Relaxed structures: SiGe

One point defect at a time was put into SiGe: Si vacancy (site 2 of 6); Si vacancy (site 6 of 6); Si-on-Ge antisite (site 4 of 6). The perfect cell has 36 atoms. Its lattice was held, and the atoms relaxed.

SiGe (Cm), relaxed in PBEsol (GPAW):
{"group": "Cm", "cell": {"a": 17.086, "b": 3.936, "c": 7.866, "beta": 103.31}, "sites": [["Ge", "2a", 0.0003, 0.5, 0.2498], ["Ge", "2a", 0.0805, 0, 0.7907], ["Ge", "2a", 0.1671, 0, 0.5814], ["Ge", "2a", 0.1677, 0, 0.0861], ["Ge", "2a", 0.3336, 0.5, 0.9163], ["Ge", "2a", 0.3341, 0.5, 0.4177], ["Si", "2a", 0.0835, 0, 0.2914], ["Si", "2a", 0.2501, 0.5, 0.6247], ["Si", "2a", 0.2507, 0.5, 0.1258], ["Si", "2a", 0.417, 0, 0.9561], ["Si", "2a", 0.4175, 0, 0.4612], ["Si", "2a", 0.4973, 0, 0.749]]}

A neutral Si vacancy (site 2 of 6) in SiGe (Cm), 36-atom cell, relaxed in PBEsol (GPAW):
35
Lattice="-1.8045 -3.9363 7.6562 -6.7385 -1.9682 -7.6496 8.543 -5.9045 -0.0066" pbc="T T T"
Si -3.146 -5.908 -4.781
Si -3.181 -1.96 -4.683
Ge -1.814 -3.93 -4.426
Si 2.257 -5.922 -3.497
Si -6.273 -3.905 -3.464
Ge -4.956 -5.902 -3.165
Ge 3.653 -7.855 -2.901
Si -0.896 -7.875 -2.236
Si -0.991 -3.91 -2.173
Ge 0.425 -9.861 -1.893
Ge 0.421 -5.878 -1.903
Ge 0.422 -1.967 -1.914
Si -4.048 -5.877 -0.913
Ge 5.649 -6.093 -0.721
Ge -2.903 -3.74 -0.663
Ge -2.693 -7.88 -0.648
Si 1.396 -9.814 0.321
Si 1.408 -5.946 0.295
Si 1.325 -1.976 0.343
Ge 2.916 -7.891 0.394
Ge 2.701 -3.934 0.616
Ge -5.869 -5.917 0.692
Ge 6.771 -5.914 1.514
Ge -1.761 -3.926 1.549
Ge -1.741 -7.881 1.624
Si -0.364 -9.85 1.913
Si -0.366 -5.92 1.881
Si -0.403 -1.949 1.95
Si 3.622 -7.877 2.755
Ge 4.947 -5.906 3.179
Ge -3.593 -3.943 3.206
Si 0.425 -5.892 4.11
Ge 1.797 -7.861 4.396
Si -2.774 -3.952 5.464
Si 2.7 -7.907 6.658

A neutral Si vacancy (site 6 of 6) in SiGe (Cm), 36-atom cell, relaxed in PBEsol (GPAW):
35
Lattice="-1.8045 -3.9363 7.6562 -6.7385 -1.9682 -7.6496 8.543 -5.9045 -0.0066" pbc="T T T"
Ge 0.314 -7.634 -5.98
Si -3.11 -5.905 -4.781
Si -3.12 -2.005 -4.796
Ge -1.686 -3.97 -4.531
Si 2.161 -5.936 -3.857
Si -6.318 -3.955 -3.459
Ge 3.572 -7.859 -3.238
Ge -4.934 -5.92 -3.172
Si -0.892 -3.945 -2.262
Si -0.925 -7.86 -2.235
Ge 0.488 -5.913 -2.012
Ge 0.446 -1.967 -1.909
Ge 0.401 -9.837 -1.793
Si 4.429 -7.863 -0.946
Si -4.114 -5.884 -0.901
Ge -2.728 -3.927 -0.684
Ge -2.703 -7.874 -0.601
Ge 5.853 -5.899 -0.562
Si 1.355 -5.883 0.292
Si 1.325 -1.972 0.364
Si 1.007 -9.807 0.62
Ge 2.715 -3.923 0.628
Ge 2.598 -7.917 0.658
Ge -5.966 -5.834 0.696
Ge -1.475 -8.111 1.592
Ge -1.78 -3.927 1.594
Si -0.416 -5.918 1.871
Si -0.429 -1.944 1.96
Si 3.613 -7.851 2.845
Ge 5.017 -5.887 3.143
Ge -3.626 -3.938 3.211
Si 0.438 -5.907 4.094
Ge 1.751 -7.915 4.383
Si -2.731 -3.943 5.451
Si 2.688 -7.891 6.661

A neutral Si-on-Ge antisite (site 4 of 6) in SiGe (Cm), 36-atom cell, relaxed in PBEsol (GPAW):
36
Lattice="-1.8045 -3.9363 7.6562 -6.7385 -1.9682 -7.6496 8.543 -5.9045 -0.0066" pbc="T T T"
Si -3.15 -5.908 -4.785
Si -3.149 -1.969 -4.771
Ge -1.807 -3.942 -4.444
Si 2.211 -5.905 -3.506
Si -6.304 -3.937 -3.523
Ge 3.579 -7.869 -3.195
Ge -4.955 -5.904 -3.194
Si -0.878 -7.842 -2.223
Si -0.88 -3.969 -2.227
Ge 0.446 -9.835 -1.905
Si 0.446 -5.905 -1.913
Ge 0.445 -1.973 -1.919
Si 4.491 -7.878 -0.968
Si -4.057 -5.904 -0.959
Ge -2.702 -7.867 -0.66
Ge 5.832 -5.904 -0.665
Ge -2.701 -3.942 -0.661
Si 1.338 -9.841 0.347
Si 1.327 -5.905 0.296
Si 1.337 -1.968 0.331
Ge 2.692 -7.868 0.634
Ge 2.69 -3.939 0.629
Ge -5.849 -5.907 0.65
Ge -1.757 -7.871 1.605
Ge 6.786 -5.905 1.597
Ge -1.754 -3.938 1.603
Si -0.413 -9.84 1.933
Si -0.403 -5.905 1.91
Si -0.408 -1.968 1.921
Si 3.587 -7.869 2.872
Ge 4.934 -5.902 3.209
Ge -3.614 -3.934 3.205
Si 0.438 -5.904 4.117
Ge 1.775 -7.876 4.459
Si -2.707 -3.935 5.425
Si 2.687 -7.868 6.686
